Relaxed structures: InSbSe2

In InSbSe2, every Sb atom was replaced by Al, Sc, Ga or Bi. Each began in the structure of InSbSe2, and the atoms and the lattice relaxed within its symmetry.

InSbSe2 (P4/mmm), unstable to distortion according to a learned potential, relaxed in optPBE-vdW (VASP):
{"group": "P4/mmm", "cell": {"a": 4.267, "c": 5.979}, "sites": [["In", "1b", 0, 0, 0.5], ["Sb", "1c", 0.5, 0.5, 0], ["Se", "1a", 0, 0, 0], ["Se", "1d", 0.5, 0.5, 0.5]]}

InSbSe2 (P4/mmm), unstable to distortion according to a learned potential, relaxed in LDA (CP2K):
{"group": "P4/mmm", "cell": {"a": 4.139, "c": 5.794}, "sites": [["In", "1b", 0, 0, 0.5], ["Sb", "1c", 0.5, 0.5, 0], ["Se", "1a", 0, 0, 0], ["Se", "1d", 0.5, 0.5, 0.5]]}

InAlSe2 (P4/mmm), unstable to distortion according to a learned potential, relaxed in r2SCAN (our DFT code):
{"group": "P4/mmm", "cell": {"a": 4.014, "c": 5.696}, "sites": [["Al", "1c", 0.5, 0.5, 0], ["In", "1b", 0, 0, 0.5], ["Se", "1a", 0, 0, 0], ["Se", "1d", 0.5, 0.5, 0.5]]}

InAlSe2 (P4/mmm), unstable to distortion according to a learned potential, relaxed in PBEsol (our DFT code):
{"group": "P4/mmm", "cell": {"a": 3.981, "c": 5.643}, "sites": [["Al", "1c", 0.5, 0.5, 0], ["In", "1b", 0, 0, 0.5], ["Se", "1a", 0, 0, 0], ["Se", "1d", 0.5, 0.5, 0.5]]}

InAlSe2 (P4/mmm), unstable to distortion according to a learned potential, relaxed in optPBE-vdW (VASP):
{"group": "P4/mmm", "cell": {"a": 4.073, "c": 5.794}, "sites": [["Al", "1c", 0.5, 0.5, 0], ["In", "1b", 0, 0, 0.5], ["Se", "1a", 0, 0, 0], ["Se", "1d", 0.5, 0.5, 0.5]]}

InAlSe2 (P4/mmm), unstable to distortion according to a learned potential, relaxed in LDA (CP2K):
{"group": "P4/mmm", "cell": {"a": 3.958, "c": 5.601}, "sites": [["Al", "1c", 0.5, 0.5, 0], ["In", "1b", 0, 0, 0.5], ["Se", "1a", 0, 0, 0], ["Se", "1d", 0.5, 0.5, 0.5]]}

InScSe2 (P4/mmm), relaxed in PBEsol (our DFT code):
{"group": "P4/mmm", "cell": {"a": 3.989, "c": 5.713}, "sites": [["In", "1b", 0, 0, 0.5], ["Sc", "1c", 0.5, 0.5, 0], ["Se", "1a", 0, 0, 0], ["Se", "1d", 0.5, 0.5, 0.5]]}

InScSe2 (P4/mmm), relaxed in optPBE-vdW (VASP):
{"group": "P4/mmm", "cell": {"a": 4.097, "c": 5.832}, "sites": [["In", "1b", 0, 0, 0.5], ["Sc", "1c", 0.5, 0.5, 0], ["Se", "1a", 0, 0, 0], ["Se", "1d", 0.5, 0.5, 0.5]]}

InScSe2 (P4/mmm), relaxed in LDA (CP2K):
{"group": "P4/mmm", "cell": {"a": 3.954, "c": 5.665}, "sites": [["In", "1b", 0, 0, 0.5], ["Sc", "1c", 0.5, 0.5, 0], ["Se", "1a", 0, 0, 0], ["Se", "1d", 0.5, 0.5, 0.5]]}

InGaSe2 (P4/mmm), relaxed in r2SCAN (our DFT code):
{"group": "P4/mmm", "cell": {"a": 4.039, "c": 5.648}, "sites": [["Ga", "1c", 0.5, 0.5, 0], ["In", "1b", 0, 0, 0.5], ["Se", "1a", 0, 0, 0], ["Se", "1d", 0.5, 0.5, 0.5]]}

InGaSe2 (P4/mmm), relaxed in optPBE-vdW (VASP):
{"group": "P4/mmm", "cell": {"a": 4.115, "c": 5.757}, "sites": [["Ga", "1c", 0.5, 0.5, 0], ["In", "1b", 0, 0, 0.5], ["Se", "1a", 0, 0, 0], ["Se", "1d", 0.5, 0.5, 0.5]]}

InGaSe2 (P4/mmm), relaxed in LDA (CP2K):
{"group": "P4/mmm", "cell": {"a": 3.97, "c": 5.575}, "sites": [["Ga", "1c", 0.5, 0.5, 0], ["In", "1b", 0, 0, 0.5], ["Se", "1a", 0, 0, 0], ["Se", "1d", 0.5, 0.5, 0.5]]}

InBiSe2 (P4/mmm), relaxed in r2SCAN (our DFT code):
{"group": "P4/mmm", "cell": {"a": 4.274, "c": 5.979}, "sites": [["Bi", "1c", 0.5, 0.5, 0], ["In", "1b", 0, 0, 0.5], ["Se", "1a", 0, 0, 0], ["Se", "1d", 0.5, 0.5, 0.5]]}

InBiSe2 (P4/mmm), relaxed in PBEsol (our DFT code):
{"group": "P4/mmm", "cell": {"a": 4.232, "c": 5.915}, "sites": [["Bi", "1c", 0.5, 0.5, 0], ["In", "1b", 0, 0, 0.5], ["Se", "1a", 0, 0, 0], ["Se", "1d", 0.5, 0.5, 0.5]]}

InBiSe2 (P4/mmm), relaxed in optPBE-vdW (VASP):
{"group": "P4/mmm", "cell": {"a": 4.335, "c": 6.069}, "sites": [["Bi", "1c", 0.5, 0.5, 0], ["In", "1b", 0, 0, 0.5], ["Se", "1a", 0, 0, 0], ["Se", "1d", 0.5, 0.5, 0.5]]}

InBiSe2 (P4/mmm), relaxed in LDA (CP2K):
{"group": "P4/mmm", "cell": {"a": 4.205, "c": 5.878}, "sites": [["Bi", "1c", 0.5, 0.5, 0], ["In", "1b", 0, 0, 0.5], ["Se", "1a", 0, 0, 0], ["Se", "1d", 0.5, 0.5, 0.5]]}

InAlSe2 (P4/mmm), held on the lattice of InSbSe2, relaxed in r2SCAN (our DFT code):
{"group": "P4/mmm", "cell": {"a": 4.215, "c": 5.863}, "sites": [["Al", "1c", 0.5, 0.5, 0], ["In", "1b", 0, 0, 0.5], ["Se", "1a", 0, 0, 0], ["Se", "1d", 0.5, 0.5, 0.5]]}

InAlSe2 (P4/mmm), held on the lattice of InSbSe2, relaxed in PBEsol (our DFT code):
{"group": "P4/mmm", "cell": {"a": 4.162, "c": 5.838}, "sites": [["Al", "1c", 0.5, 0.5, 0], ["In", "1b", 0, 0, 0.5], ["Se", "1a", 0, 0, 0], ["Se", "1d", 0.5, 0.5, 0.5]]}

InAlSe2 (P4/mmm), held on the lattice of InSbSe2, relaxed in optPBE-vdW (VASP):
{"group": "P4/mmm", "cell": {"a": 4.276, "c": 5.972}, "sites": [["Al", "1c", 0.5, 0.5, 0], ["In", "1b", 0, 0, 0.5], ["Se", "1a", 0, 0, 0], ["Se", "1d", 0.5, 0.5, 0.5]]}

InAlSe2 (P4/mmm), held on the lattice of InSbSe2, relaxed in LDA (CP2K):
{"group": "P4/mmm", "cell": {"a": 4.136, "c": 5.814}, "sites": [["Al", "1c", 0.5, 0.5, 0], ["In", "1b", 0, 0, 0.5], ["Se", "1a", 0, 0, 0], ["Se", "1d", 0.5, 0.5, 0.5]]}
